Computed properties of Ti3CrMo2N6 (P-6)

This crystal was derived from TiMoN2 (P-6; itself made from TaN by substitution) by replacing 33.3% of the Mo by Cr in an ordered pattern.

Method
The geometry is from PBEsol (VASP, 520 eV cutoff) under symmetry constraints. Single-point runs followed with r2SCAN (VASP). Values from the machine-learned potential PET-OMat-S follow a separate relaxation.

Computing times, on virtual CPUs of a shared server
Method | k-points | One run
PBEsol (VASP) | 7×7×6 | 2.8 min on 8 CPUs
r2SCAN (VASP) | 7×7×6 | 7.6 min on 16 CPUs
PET-OMat-S | n/a | under 1 s on 1 CPU
One run is the wall time to compute the 12-atom cell from scratch, at fixed geometry with those k-points, plus any analysis of its bands, orbitals and charges, which differs between methods.

The density of states is a broadened average over interpolated bands, and can be 20% or more from the value at the Fermi level itself. The spins were started parallel, and another order may lie lower.

Structure
data_Ti3CrMo2N6
_symmetry_space_group_name_H-M 'P-6'
_symmetry_Int_Tables_number 174
_cell_length_a 5
_cell_length_b 5
_cell_length_c 5.531
_cell_angle_alpha 90
_cell_angle_beta 90
_cell_angle_gamma 120
loop_
_atom_site_label
_atom_site_fract_x
_atom_site_fract_y
_atom_site_fract_z
N1 0.0047 0.3909 0.2433
Ti1 0 0 0.2511
Ti2 0.3333 0.6667 0.5
Cr1 0.3333 0.6667 0
Mo1 0.6667 0.3333 0
Mo2 0.6667 0.3333 0.5

Properties
Property | PBEsol | PET-OMat-S | r2SCAN
Formation energy (eV/atom) | −1.087 | −0.901 | n/a
Spin moment per atom (μB) | 0.04 | n/a | 0.08
Volume per atom (Å³) | 9.98 | 10.31 | n/a
Bulk modulus (GPa) | n/a | 258 | n/a
Density of states within 0.4 eV of E_F (states/eV per atom) | 0.31 | n/a | 0.24

It has no band gap in PBEsol, and the states at the Fermi level are mainly Cr d, Mo d and Ti d.

Stability
At 0 K, PET-OMat-S finds no imaginary vibration in a supercell of 48 atoms. Its PBEsol energy of mixing from TiMoN2 and TiCrN2 in the P-6 structure is +6 meV/atom.